Relaxed structures from a DFT study of Cu on Ge's site in Ge (Fd-3m)

They can include metastable forms and reference structures, such as a clean host or a free molecule. Learned potentials proposed many of the starting structures, and made any amorphous part.

A periodic cell (CuGe53, charge -3), relaxed in r2SCAN with forces of up to 0.14 eV/Å left:
54
Lattice="8.5147 -8.5147 0 8.5147 0 8.5147 0 -8.5147 8.5147" pbc="T T T"
Ge 7.878 -6.444 1.986
Ge 2.066 -0.644 1.982
Ge 4.967 -3.548 2.143
Ge 9.308 -10.606 3.512
Ge 6.425 -7.717 3.51
Ge 3.546 -4.968 3.588
Ge 7.819 -9.208 4.892
Ge 10.632 -6.396 4.898
Ge 4.952 -6.425 4.982
Ge 2.09 -3.56 4.983
Ge 7.834 -3.535 4.982
Ge 4.977 -0.674 4.981
Ge 9.273 -13.52 6.438
Ge 12.082 -10.664 6.388
Ge 6.407 -10.62 6.351
Ge 3.507 -7.755 6.439
Ge 9.224 -7.803 6.372
Ge 6.361 -4.948 6.389
Ge 7.793 -12.076 7.778
Ge 4.949 -9.238 7.779
Ge 10.65 -9.228 7.795
Ge 7.797 -6.38 7.795
Ge 13.504 -6.372 7.781
Ge 10.66 -3.535 7.778
Ge 1.969 -6.542 7.932
Ge 4.963 -3.549 7.861
Ge 7.96 -0.563 7.917
Ge 14.958 -10.586 9.146
Ge 12.004 -13.539 9.151
Ge 9.223 -10.659 9.226
Ge 6.367 -7.808 9.226
Ge 12.082 -7.798 9.225
Ge 9.227 -4.949 9.225
Cu 9.218 -16.326 9.309
Ge 6.386 -13.474 9.268
Ge 3.552 -10.649 9.266
Ge 10.642 -12.106 10.633
Ge 7.807 -9.222 10.645
Ge 13.536 -9.214 10.629
Ge 4.919 -6.39 10.633
Ge 10.643 -6.385 10.645
Ge 7.811 -3.497 10.629
Ge 12.027 -16.398 12.03
Ge 9.147 -13.508 12.034
Ge 14.91 -13.485 12.024
Ge 12.064 -10.632 12.024
Ge 6.387 -10.638 12.099
Ge 9.226 -7.804 12.098
Ge 13.485 -12.06 13.447
Ge 10.663 -9.24 13.502
Ge 7.79 -6.369 13.503
Ge 12.051 -13.5 14.868
Ge 9.182 -10.611 14.947
Ge 14.94 -16.368 14.951

A periodic cell (CuGe53, charge -1), relaxed in r2SCAN:
54
Lattice="8.5147 -8.5147 0 8.5147 0 8.5147 0 -8.5147 8.5147" pbc="T T T"
Ge 7.907 -6.488 2.123
Ge 4.964 -3.55 2.126
Ge 2.035 -0.596 2.121
Ge 9.248 -10.624 3.53
Ge 6.397 -7.781 3.535
Ge 3.545 -4.968 3.543
Ge 7.8 -9.229 4.961
Ge 4.955 -6.395 4.973
Ge 10.655 -6.374 4.966
Ge 2.118 -3.558 4.972
Ge 7.809 -3.538 4.971
Ge 4.975 -0.706 4.97
Ge 9.266 -13.511 6.399
Ge 12.075 -10.658 6.379
Ge 6.385 -10.647 6.382
Ge 3.521 -7.763 6.395
Ge 9.226 -7.803 6.376
Ge 6.37 -4.954 6.379
Ge 7.819 -12.079 7.795
Ge 4.954 -9.212 7.791
Ge 10.649 -9.228 7.796
Ge 7.802 -6.379 7.796
Ge 13.5 -6.396 7.794
Ge 4.964 -3.551 7.842
Ge 10.632 -3.527 7.797
Ge 2.019 -6.506 7.912
Ge 7.908 -0.597 7.899
Ge 14.935 -10.607 9.149
Cu 9.215 -16.325 9.233
Ge 6.436 -13.528 9.218
Ge 12.027 -13.519 9.156
Ge 3.503 -10.59 9.217
Ge 9.231 -10.65 9.221
Ge 6.38 -7.799 9.22
Ge 12.073 -7.808 9.221
Ge 9.22 -4.956 9.222
Ge 10.654 -12.086 10.629
Ge 7.809 -9.221 10.634
Ge 13.511 -9.231 10.628
Ge 4.947 -6.375 10.631
Ge 10.64 -6.39 10.633
Ge 7.799 -3.516 10.627
Ge 9.21 -13.492 12.049
Ge 14.906 -13.476 12.038
Ge 12.066 -10.64 12.038
Ge 12.057 -16.334 12.053
Ge 6.386 -10.645 12.052
Ge 9.225 -7.805 12.067
Ge 13.484 -12.06 13.467
Ge 10.651 -9.231 13.489
Ge 7.799 -6.379 13.49
Ge 14.922 -16.361 14.902
Ge 12.07 -13.471 14.902
Ge 9.184 -10.619 14.906

A periodic cell (CuGe53, charge -2, net moment 1 μB), relaxed in r2SCAN:
54
Lattice="8.5147 -8.5147 0 8.5147 0 8.5147 0 -8.5147 8.5147" pbc="T T T"
Ge 7.902 -6.463 2.063
Ge 4.971 -3.543 2.12
Ge 2.051 -0.609 2.06
Ge 9.273 -10.613 3.518
Ge 6.412 -7.751 3.52
Ge 3.551 -4.962 3.554
Ge 7.811 -9.215 4.926
Ge 10.649 -6.378 4.934
Ge 4.959 -6.401 4.968
Ge 2.111 -3.554 4.966
Ge 7.821 -3.533 4.971
Ge 4.979 -0.69 4.969
Ge 9.269 -13.506 6.405
Ge 12.077 -10.656 6.38
Ge 6.396 -10.632 6.363
Ge 3.523 -7.759 6.405
Ge 9.229 -7.8 6.37
Ge 6.372 -4.951 6.382
Ge 7.812 -12.07 7.78
Ge 4.957 -9.218 7.779
Ge 10.652 -9.223 7.792
Ge 7.804 -6.379 7.791
Ge 13.504 -6.379 7.782
Ge 4.969 -3.544 7.84
Ge 10.648 -3.526 7.782
Ge 2.011 -6.506 7.901
Ge 7.932 -0.579 7.892
Ge 14.949 -10.593 9.145
Ge 6.42 -13.5 9.233
Ge 12.025 -13.519 9.152
Ge 3.527 -10.609 9.233
Ge 9.23 -10.649 9.219
Ge 6.378 -7.8 9.219
Ge 12.079 -7.797 9.216
Ge 9.229 -4.951 9.216
Cu 9.224 -16.313 9.25
Ge 10.653 -12.087 10.625
Ge 7.809 -9.22 10.631
Ge 13.523 -9.217 10.619
Ge 4.941 -6.376 10.625
Ge 10.646 -6.382 10.632
Ge 7.81 -3.506 10.618
Ge 12.051 -16.353 12.041
Ge 9.19 -13.49 12.042
Ge 14.913 -13.475 12.027
Ge 12.069 -10.63 12.026
Ge 6.389 -10.639 12.067
Ge 9.228 -7.801 12.068
Ge 13.489 -12.054 13.447
Ge 10.657 -9.227 13.483
Ge 7.801 -6.371 13.483
Ge 14.931 -16.354 14.915
Ge 12.069 -13.475 14.881
Ge 9.19 -10.611 14.916

A periodic cell (CuGe127, charge -1), relaxed in r2SCAN:
128
Lattice="11.353 -11.353 0 11.353 0 11.353 0 -11.353 11.353" pbc="T T T"
Ge 10.761 -9.348 2.124
Ge 7.832 -6.413 2.124
Ge 4.941 -3.518 2.124
Ge 2.018 -0.576 2.125
Ge 12.081 -13.457 3.537
Ge 9.238 -10.626 3.543
Ge 6.39 -7.808 3.541
Ge 3.545 -4.961 3.539
Ge 10.633 -12.072 4.968
Ge 7.802 -9.229 4.969
Ge 13.496 -9.209 4.974
Ge 4.967 -6.384 4.962
Ge 10.649 -6.383 4.967
Ge 2.125 -3.547 4.965
Ge 7.805 -3.549 4.96
Ge 4.973 -0.704 4.97
Ge 12.071 -16.316 6.385
Ge 9.224 -13.482 6.398
Ge 14.905 -13.484 6.379
Ge 6.388 -10.635 6.385
Ge 12.063 -10.642 6.374
Ge 3.548 -7.803 6.379
Ge 9.22 -7.8 6.38
Ge 6.386 -4.966 6.383
Ge 10.645 -14.909 7.809
Ge 7.797 -12.061 7.808
Ge 13.484 -12.059 7.8
Ge 4.961 -9.23 7.8
Ge 10.646 -9.221 7.799
Ge 16.332 -9.219 7.808
Ge 2.122 -6.395 7.803
Ge 7.805 -6.385 7.813
Ge 13.485 -6.372 7.809
Ge 4.965 -3.548 7.812
Ge 10.648 -3.54 7.799
Ge 7.81 -0.705 7.797
Ge 12.112 -19.187 9.236
Ge 9.232 -16.331 9.234
Ge 14.902 -16.331 9.223
Ge 6.377 -13.475 9.233
Ge 12.067 -13.482 9.222
Ge 17.747 -13.483 9.22
Ge 3.527 -10.594 9.231
Ge 9.224 -10.639 9.222
Ge 14.906 -10.643 9.222
Ge 6.376 -7.804 9.222
Ge 12.062 -7.799 9.223
Ge 9.222 -4.956 9.221
Ge 10.664 -17.77 10.639
Ge 7.809 -14.898 10.645
Ge 13.482 -14.906 10.642
Ge 10.646 -12.06 10.639
Ge 16.327 -12.061 10.642
Ge 4.94 -12.042 10.637
Ge 7.8 -9.223 10.642
Ge 13.485 -9.22 10.639
Ge 19.187 -9.241 10.636
Ge 10.645 -6.376 10.643
Ge 16.321 -6.382 10.642
Ge 13.462 -3.513 10.639
Ge 2.042 -9.323 10.733
Ge 4.964 -6.39 10.659
Ge 7.806 -3.544 10.656
Ge 10.727 -0.613 10.727
Cu 12.059 -21.999 12.037
Ge 14.876 -19.187 12.003
Ge 17.739 -16.319 12.045
Ge 20.602 -13.453 11.999
Ge 9.296 -19.231 12.071
Ge 6.387 -16.318 12.055
Ge 12.07 -16.337 12.064
Ge 9.228 -13.478 12.066
Ge 14.906 -13.485 12.06
Ge 3.478 -13.406 12.071
Ge 6.37 -10.635 12.064
Ge 12.065 -10.64 12.062
Ge 17.757 -10.649 12.063
Ge 9.221 -7.799 12.06
Ge 14.902 -7.802 12.066
Ge 12.056 -4.946 12.064
Ge 13.493 -17.769 13.472
Ge 10.651 -14.905 13.473
Ge 16.328 -14.905 13.48
Ge 7.801 -12.054 13.473
Ge 13.486 -12.062 13.478
Ge 19.189 -12.071 13.473
Ge 4.942 -9.212 13.476
Ge 10.643 -9.219 13.479
Ge 16.326 -9.23 13.473
Ge 7.803 -6.376 13.479
Ge 13.475 -6.378 13.473
Ge 10.636 -3.511 13.471
Ge 14.891 -22.007 14.901
Ge 12.05 -19.178 14.893
Ge 17.736 -19.16 14.891
Ge 9.228 -16.325 14.892
Ge 14.896 -16.326 14.889
Ge 20.586 -16.307 14.888
Ge 6.383 -13.477 14.893
Ge 12.063 -13.481 14.898
Ge 17.748 -13.473 14.89
Ge 9.224 -10.643 14.898
Ge 14.904 -10.642 14.9
Ge 12.064 -7.801 14.9
Ge 16.322 -17.736 16.315
Ge 13.485 -14.902 16.317
Ge 19.165 -14.894 16.315
Ge 10.65 -12.055 16.319
Ge 16.326 -12.061 16.319
Ge 7.805 -9.221 16.319
Ge 13.477 -9.229 16.32
Ge 10.644 -6.377 16.318
Ge 17.74 -21.999 17.738
Ge 20.582 -19.157 17.738
Ge 12.06 -16.32 17.735
Ge 17.743 -16.315 17.732
Ge 9.224 -13.483 17.728
Ge 14.9 -13.477 17.739
Ge 14.908 -19.149 17.75
Ge 12.063 -10.642 17.754
Ge 19.161 -17.735 19.159
Ge 16.323 -14.897 19.159
Ge 13.484 -12.064 19.181
Ge 10.641 -9.221 19.18
Ge 20.596 -22.046 20.58
Ge 17.753 -19.16 20.584
Ge 14.896 -16.302 20.585
Ge 12.012 -13.456 20.585

A periodic cell (CuGe127, charge -2, net moment 1 μB), relaxed in r2SCAN:
128
Lattice="11.353 -11.353 0 11.353 0 11.353 0 -11.353 11.353" pbc="T T T"
Ge 10.747 -9.326 2.073
Ge 7.819 -6.399 2.118
Ge 4.953 -3.533 2.117
Ge 2.029 -0.6 2.072
Ge 12.101 -13.455 3.527
Ge 9.248 -10.604 3.529
Ge 6.391 -7.805 3.547
Ge 3.546 -4.962 3.546
Ge 10.641 -12.064 4.942
Ge 13.487 -9.219 4.944
Ge 7.805 -9.233 4.963
Ge 4.964 -6.387 4.962
Ge 10.652 -6.384 4.963
Ge 2.119 -3.546 4.961
Ge 7.805 -3.548 4.961
Ge 4.968 -0.7 4.963
Ge 12.074 -16.319 6.386
Ge 9.231 -13.475 6.379
Ge 14.905 -13.486 6.381
Ge 6.387 -10.631 6.386
Ge 12.063 -10.642 6.367
Ge 3.548 -7.805 6.39
Ge 9.219 -7.8 6.381
Ge 6.384 -4.968 6.389
Ge 10.643 -14.905 7.796
Ge 7.801 -12.063 7.796
Ge 13.481 -12.06 7.794
Ge 4.957 -9.239 7.805
Ge 10.646 -9.225 7.794
Ge 16.327 -9.22 7.798
Ge 2.115 -6.396 7.807
Ge 7.804 -6.388 7.813
Ge 13.486 -6.378 7.798
Ge 4.964 -3.547 7.813
Ge 10.655 -3.54 7.803
Ge 7.811 -0.698 7.801
Ge 12.11 -19.187 9.246
Ge 9.233 -16.328 9.227
Ge 14.902 -16.333 9.225
Ge 6.378 -13.474 9.226
Ge 12.065 -13.484 9.22
Ge 17.751 -13.484 9.223
Ge 3.521 -10.597 9.244
Ge 9.222 -10.641 9.22
Ge 14.905 -10.644 9.219
Ge 6.37 -7.804 9.225
Ge 12.061 -7.801 9.219
Ge 9.221 -4.955 9.223
Ge 10.652 -17.769 10.635
Ge 7.806 -14.901 10.634
Ge 13.479 -14.908 10.64
Ge 4.938 -12.056 10.634
Ge 10.643 -12.062 10.637
Ge 16.33 -12.058 10.639
Ge 7.796 -9.226 10.64
Ge 13.484 -9.222 10.635
Ge 19.189 -9.231 10.633
Ge 10.647 -6.377 10.639
Ge 16.322 -6.383 10.634
Ge 13.474 -3.516 10.634
Ge 2.026 -9.331 10.734
Ge 4.958 -6.394 10.663
Ge 7.812 -3.541 10.661
Ge 10.742 -0.605 10.725
Ge 14.865 -19.194 12.004
Ge 17.739 -16.32 12.044
Ge 20.612 -13.446 11.999
Cu 12.057 -21.998 12.058
Ge 9.269 -19.203 12.088
Ge 6.387 -16.319 12.058
Ge 12.065 -16.34 12.062
Ge 9.223 -13.483 12.064
Ge 14.906 -13.484 12.057
Ge 3.502 -13.435 12.088
Ge 6.365 -10.64 12.062
Ge 12.064 -10.642 12.062
Ge 17.761 -10.645 12.061
Ge 9.22 -7.801 12.057
Ge 14.903 -7.803 12.063
Ge 12.06 -4.946 12.061
Ge 13.484 -17.775 13.472
Ge 10.649 -14.908 13.471
Ge 16.328 -14.904 13.476
Ge 7.797 -12.057 13.472
Ge 13.486 -12.064 13.477
Ge 19.198 -12.063 13.47
Ge 4.931 -9.221 13.473
Ge 10.642 -9.221 13.477
Ge 16.329 -9.227 13.471
Ge 7.801 -6.378 13.476
Ge 13.477 -6.378 13.471
Ge 10.643 -3.508 13.469
Ge 14.88 -22.033 14.885
Ge 12.026 -19.18 14.884
Ge 17.73 -19.167 14.883
Ge 9.225 -16.324 14.898
Ge 14.892 -16.329 14.883
Ge 20.59 -16.307 14.883
Ge 6.381 -13.481 14.899
Ge 12.061 -13.483 14.9
Ge 17.751 -13.469 14.884
Ge 9.221 -10.645 14.9
Ge 14.905 -10.639 14.9
Ge 12.066 -7.802 14.901
Ge 16.319 -17.74 16.307
Ge 13.485 -14.905 16.315
Ge 19.162 -14.896 16.307
Ge 10.647 -12.058 16.322
Ge 16.328 -12.062 16.315
Ge 7.8 -9.221 16.315
Ge 13.478 -9.229 16.322
Ge 10.643 -6.378 16.315
Ge 17.739 -22.005 17.737
Ge 14.898 -19.161 17.734
Ge 20.586 -19.163 17.737
Ge 12.055 -16.319 17.737
Ge 17.74 -16.319 17.727
Ge 9.222 -13.484 17.74
Ge 14.896 -13.473 17.737
Ge 12.062 -10.644 17.758
Ge 19.161 -17.738 19.149
Ge 16.321 -14.898 19.149
Ge 13.484 -12.065 19.182
Ge 10.641 -9.221 19.182
Ge 20.6 -22.044 20.592
Ge 17.75 -19.163 20.58
Ge 14.895 -16.308 20.581
Ge 12.014 -13.455 20.595

A periodic cell (CuGe127, charge -3), relaxed in r2SCAN:
128
Lattice="11.353 -11.353 0 11.353 0 11.353 0 -11.353 11.353" pbc="T T T"
Ge 10.744 -9.322 2.028
Ge 2.029 -0.61 2.019
Ge 7.812 -6.392 2.108
Ge 4.959 -3.54 2.108
Ge 12.12 -13.451 3.509
Ge 9.251 -10.581 3.514
Ge 6.397 -7.797 3.553
Ge 3.553 -4.954 3.553
Ge 10.65 -12.056 4.918
Ge 13.478 -9.228 4.919
Ge 7.808 -9.24 4.966
Ge 4.962 -6.39 4.967
Ge 10.66 -6.389 4.965
Ge 2.11 -3.542 4.961
Ge 7.808 -3.544 4.967
Ge 4.961 -0.69 4.962
Ge 12.073 -16.32 6.384
Ge 9.241 -13.465 6.364
Ge 14.907 -13.488 6.374
Ge 6.385 -10.636 6.385
Ge 12.064 -10.642 6.36
Ge 3.55 -7.8 6.401
Ge 9.218 -7.798 6.377
Ge 6.385 -4.967 6.387
Ge 10.639 -14.902 7.795
Ge 7.806 -12.068 7.796
Ge 13.482 -12.062 7.791
Ge 4.962 -9.245 7.812
Ge 10.645 -9.225 7.792
Ge 16.323 -9.219 7.795
Ge 2.106 -6.393 7.814
Ge 7.806 -6.388 7.811
Ge 13.488 -6.385 7.795
Ge 4.965 -3.547 7.81
Ge 10.664 -3.541 7.813
Ge 7.813 -0.688 7.814
Ge 9.236 -16.329 9.229
Ge 14.903 -16.331 9.219
Ge 6.378 -13.471 9.228
Ge 12.066 -13.484 9.216
Ge 17.75 -13.485 9.218
Ge 9.22 -10.638 9.218
Ge 14.905 -10.646 9.216
Ge 6.374 -7.802 9.22
Ge 12.06 -7.801 9.216
Ge 9.221 -4.956 9.22
Ge 12.116 -19.195 9.258
Ge 3.515 -10.592 9.253
Ge 10.643 -17.776 10.64
Ge 7.801 -14.907 10.635
Ge 13.478 -14.913 10.642
Ge 4.933 -12.065 10.639
Ge 10.641 -12.065 10.637
Ge 16.333 -12.059 10.642
Ge 7.793 -9.227 10.644
Ge 13.488 -9.22 10.638
Ge 19.197 -9.223 10.641
Ge 10.648 -6.375 10.642
Ge 16.328 -6.38 10.634
Ge 13.484 -3.513 10.639
Ge 4.962 -6.391 10.662
Ge 7.809 -3.544 10.661
Ge 2.022 -9.339 10.754
Ge 10.757 -0.604 10.75
Ge 14.867 -19.19 12.005
Ge 20.61 -13.45 12.003
Cu 12.059 -21.996 12.083
Ge 9.256 -19.188 12.114
Ge 6.386 -16.318 12.074
Ge 12.057 -16.34 12.06
Ge 17.738 -16.319 12.055
Ge 3.517 -13.45 12.11
Ge 9.219 -13.486 12.062
Ge 14.904 -13.484 12.052
Ge 6.364 -10.648 12.06
Ge 12.063 -10.641 12.059
Ge 17.759 -10.636 12.059
Ge 9.222 -7.801 12.053
Ge 14.908 -7.798 12.062
Ge 12.068 -4.946 12.059
Ge 13.479 -17.775 13.476
Ge 10.641 -14.912 13.481
Ge 16.324 -14.9 13.484
Ge 7.794 -12.066 13.482
Ge 13.487 -12.066 13.482
Ge 19.198 -12.056 13.473
Ge 4.931 -9.227 13.476
Ge 10.64 -9.22 13.484
Ge 16.331 -9.221 13.482
Ge 7.804 -6.383 13.484
Ge 13.485 -6.375 13.482
Ge 10.648 -3.512 13.475
Ge 14.87 -22.053 14.861
Ge 12.003 -19.182 14.867
Ge 17.728 -19.169 14.883
Ge 9.217 -16.33 14.906
Ge 14.89 -16.33 14.883
Ge 20.59 -16.307 14.884
Ge 6.373 -13.486 14.906
Ge 12.058 -13.484 14.901
Ge 17.755 -13.466 14.882
Ge 9.22 -10.648 14.903
Ge 14.904 -10.637 14.903
Ge 12.067 -7.801 14.903
Ge 16.318 -17.742 16.312
Ge 13.487 -14.906 16.319
Ge 19.164 -14.896 16.312
Ge 10.643 -12.064 16.331
Ge 16.326 -12.068 16.318
Ge 7.8 -9.22 16.32
Ge 13.482 -9.225 16.333
Ge 10.64 -6.38 16.32
Ge 17.74 -22.007 17.737
Ge 14.887 -19.172 17.717
Ge 20.589 -19.169 17.743
Ge 12.053 -16.317 17.738
Ge 17.74 -16.319 17.73
Ge 14.892 -13.471 17.741
Ge 9.22 -13.484 17.753
Ge 12.061 -10.643 17.758
Ge 19.161 -17.74 19.153
Ge 16.32 -14.9 19.154
Ge 13.484 -12.064 19.188
Ge 10.644 -9.223 19.192
Ge 20.615 -22.049 20.61
Ge 17.75 -19.169 20.582
Ge 14.89 -16.311 20.581
Ge 12.012 -13.447 20.605

A periodic cell (CuGe127, charge -2, net moment 1 μB), relaxed in r2SCAN:
128
Lattice="11.353 -11.353 0 11.353 0 11.353 0 -11.353 11.353" pbc="T T T"
Ge 10.73 -9.311 2.014
Ge 2.036 -0.615 2.035
Ge 7.808 -6.389 2.111
Ge 4.963 -3.544 2.114
Ge 12.118 -13.455 3.523
Ge 9.262 -10.607 3.512
Ge 6.395 -7.804 3.544
Ge 3.553 -4.962 3.548
Ge 10.649 -12.066 4.936
Ge 13.486 -9.229 4.937
Ge 7.818 -9.235 4.954
Ge 4.968 -6.39 4.963
Ge 10.655 -6.398 4.954
Ge 2.12 -3.543 4.96
Ge 7.81 -3.549 4.963
Ge 4.963 -0.701 4.96
Ge 12.075 -16.318 6.381
Ge 9.232 -13.473 6.376
Ge 14.903 -13.484 6.378
Ge 6.386 -10.635 6.379
Ge 12.062 -10.642 6.367
Ge 3.55 -7.803 6.391
Ge 9.226 -7.806 6.375
Ge 6.387 -4.968 6.385
Ge 10.641 -14.906 7.798
Ge 7.799 -12.065 7.799
Ge 13.48 -12.06 7.796
Ge 4.961 -9.234 7.81
Ge 10.647 -9.226 7.798
Ge 16.326 -9.221 7.798
Ge 2.116 -6.387 7.803
Ge 7.81 -6.39 7.802
Ge 13.485 -6.378 7.799
Ge 4.964 -3.546 7.805
Ge 10.653 -3.541 7.809
Ge 7.806 -0.697 7.803
Ge 12.103 -19.179 9.241
Ge 9.231 -16.326 9.23
Ge 14.902 -16.329 9.219
Ge 6.375 -13.472 9.231
Ge 12.066 -13.487 9.219
Ge 17.748 -13.483 9.218
Ge 9.219 -10.64 9.218
Ge 14.905 -10.644 9.217
Ge 6.38 -7.803 9.218
Ge 12.061 -7.799 9.218
Ge 9.223 -4.96 9.217
Ge 3.516 -10.605 9.253
Ge 10.641 -17.768 10.639
Ge 7.798 -14.905 10.639
Ge 13.482 -14.91 10.644
Ge 4.933 -12.064 10.647
Ge 10.641 -12.066 10.638
Ge 16.329 -12.061 10.643
Ge 7.798 -9.225 10.643
Ge 13.486 -9.22 10.638
Ge 19.186 -9.222 10.637
Ge 10.645 -6.377 10.643
Ge 16.326 -6.378 10.638
Ge 7.815 -3.54 10.65
Ge 13.485 -3.511 10.646
Ge 2.023 -9.305 10.722
Ge 4.961 -6.395 10.65
Ge 10.726 -0.601 10.722
Ge 14.869 -19.19 12.023
Ge 20.612 -13.448 12.022
Cu 12.074 -22.005 12.055
Ge 9.246 -19.181 12.101
Ge 6.386 -16.318 12.073
Ge 12.063 -16.342 12.057
Ge 17.739 -16.319 12.053
Ge 3.524 -13.456 12.116
Ge 9.218 -13.485 12.061
Ge 14.905 -13.484 12.056
Ge 6.365 -10.64 12.057
Ge 12.062 -10.641 12.056
Ge 17.762 -10.644 12.057
Ge 9.22 -7.799 12.057
Ge 14.905 -7.798 12.061
Ge 12.06 -4.943 12.056
Ge 13.482 -17.768 13.481
Ge 10.646 -14.911 13.473
Ge 16.325 -14.903 13.482
Ge 7.793 -12.06 13.475
Ge 13.485 -12.062 13.479
Ge 19.188 -12.062 13.48
Ge 4.933 -9.23 13.484
Ge 10.642 -9.22 13.48
Ge 16.33 -9.226 13.473
Ge 7.802 -6.381 13.485
Ge 13.479 -6.373 13.474
Ge 10.65 -3.512 13.483
Ge 14.876 -22.051 14.877
Ge 12.027 -19.196 14.865
Ge 17.73 -19.167 14.889
Ge 9.223 -16.329 14.897
Ge 14.894 -16.325 14.89
Ge 20.588 -16.308 14.889
Ge 6.382 -13.487 14.901
Ge 12.057 -13.482 14.896
Ge 17.746 -13.472 14.891
Ge 9.219 -10.645 14.897
Ge 14.903 -10.636 14.898
Ge 12.066 -7.799 14.898
Ge 16.318 -17.741 16.315
Ge 13.483 -14.902 16.317
Ge 19.161 -14.898 16.315
Ge 10.644 -12.059 16.323
Ge 16.323 -12.062 16.318
Ge 7.8 -9.222 16.32
Ge 13.478 -9.225 16.326
Ge 10.643 -6.379 16.319
Ge 17.738 -22.008 17.733
Ge 14.893 -19.164 17.729
Ge 20.587 -19.166 17.737
Ge 12.055 -16.318 17.731
Ge 17.741 -16.32 17.735
Ge 9.222 -13.482 17.743
Ge 14.892 -13.472 17.74
Ge 12.06 -10.642 17.753
Ge 19.164 -17.741 19.154
Ge 16.319 -14.896 19.153
Ge 13.481 -12.061 19.181
Ge 10.642 -9.222 19.181
Ge 20.599 -22.037 20.593
Ge 17.747 -19.162 20.581
Ge 14.894 -16.306 20.583
Ge 12.025 -13.447 20.604

A periodic cell (CuGe53, charge -1), relaxed in HSE06:
54
Lattice="8.5147 -8.5147 0 8.5147 0 8.5147 0 -8.5147 8.5147" pbc="T T T"
Ge 4.966 -3.549 2.125
Ge 7.902 -6.486 2.154
Ge 2.041 -0.599 2.153
Ge 9.238 -10.633 3.538
Ge 6.386 -7.792 3.545
Ge 3.543 -4.97 3.541
Ge 7.795 -9.234 4.965
Ge 4.958 -6.389 4.97
Ge 10.661 -6.368 4.973
Ge 2.122 -3.556 4.969
Ge 7.805 -3.543 4.968
Ge 4.971 -0.712 4.968
Ge 9.277 -13.512 6.396
Ge 6.38 -10.651 6.391
Ge 12.073 -10.661 6.384
Ge 3.521 -7.754 6.39
Ge 9.226 -7.803 6.378
Ge 6.37 -4.954 6.384
Ge 7.828 -12.081 7.786
Ge 4.951 -9.202 7.784
Ge 10.649 -9.228 7.795
Ge 7.801 -6.38 7.796
Ge 13.502 -6.406 7.785
Ge 4.965 -3.55 7.837
Ge 10.621 -3.524 7.788
Ge 2.027 -6.502 7.902
Ge 7.899 -0.601 7.89
Ge 12.029 -13.517 9.143
Ge 14.933 -10.608 9.14
Cu 9.216 -16.327 9.236
Ge 6.442 -13.537 9.205
Ge 9.234 -10.655 9.226
Ge 3.495 -10.585 9.206
Ge 6.375 -7.795 9.226
Ge 12.075 -7.812 9.225
Ge 9.217 -4.953 9.226
Ge 10.665 -12.091 10.623
Ge 7.814 -9.216 10.63
Ge 13.514 -9.24 10.622
Ge 4.942 -6.363 10.625
Ge 10.636 -6.393 10.631
Ge 7.79 -3.512 10.621
Ge 14.91 -13.48 12.039
Ge 12.062 -10.637 12.039
Ge 12.067 -16.322 12.062
Ge 9.221 -13.486 12.057
Ge 6.39 -10.641 12.051
Ge 9.224 -7.805 12.079
Ge 13.486 -12.059 13.457
Ge 10.652 -9.231 13.494
Ge 7.799 -6.376 13.494
Ge 14.922 -16.37 14.895
Ge 12.078 -13.464 14.909
Ge 9.173 -10.617 14.901

A periodic cell (CuGe53, charge -2, net moment 1 μB), relaxed in HSE06:
54
Lattice="8.5147 -8.5147 0 8.5147 0 8.5147 0 -8.5147 8.5147" pbc="T T T"
Ge 7.896 -6.46 2.084
Ge 4.969 -3.543 2.118
Ge 2.055 -0.613 2.082
Ge 9.27 -10.621 3.526
Ge 6.405 -7.757 3.528
Ge 3.549 -4.962 3.554
Ge 7.808 -9.22 4.929
Ge 10.655 -6.374 4.938
Ge 4.962 -6.397 4.966
Ge 2.115 -3.55 4.966
Ge 7.821 -3.536 4.966
Ge 4.977 -0.691 4.965
Ge 9.28 -13.508 6.402
Ge 12.082 -10.656 6.381
Ge 6.394 -10.634 6.372
Ge 9.229 -7.798 6.37
Ge 3.521 -7.749 6.4
Ge 6.371 -4.947 6.382
Ge 7.817 -12.077 7.774
Ge 4.951 -9.212 7.773
Ge 10.653 -9.223 7.788
Ge 7.804 -6.376 7.789
Ge 13.508 -6.385 7.775
Ge 4.969 -3.545 7.838
Ge 10.642 -3.52 7.776
Ge 2.016 -6.503 7.894
Ge 7.922 -0.586 7.882
Ge 12.026 -13.518 9.143
Ge 14.946 -10.596 9.136
Cu 9.222 -16.317 9.25
Ge 6.422 -13.505 9.23
Ge 9.231 -10.651 9.219
Ge 3.522 -10.605 9.23
Ge 6.375 -7.798 9.219
Ge 12.084 -7.801 9.218
Ge 9.227 -4.946 9.219
Ge 10.658 -12.091 10.62
Ge 7.812 -9.216 10.631
Ge 13.528 -9.224 10.617
Ge 4.937 -6.371 10.621
Ge 10.645 -6.384 10.629
Ge 7.803 -3.501 10.616
Ge 12.056 -16.348 12.048
Ge 9.197 -13.487 12.047
Ge 14.913 -13.476 12.027
Ge 12.067 -10.629 12.027
Ge 6.389 -10.639 12.068
Ge 9.229 -7.799 12.079
Ge 13.49 -12.053 13.446
Ge 10.661 -9.23 13.488
Ge 7.798 -6.367 13.488
Ge 14.931 -16.363 14.909
Ge 12.072 -13.471 14.889
Ge 9.18 -10.61 14.912
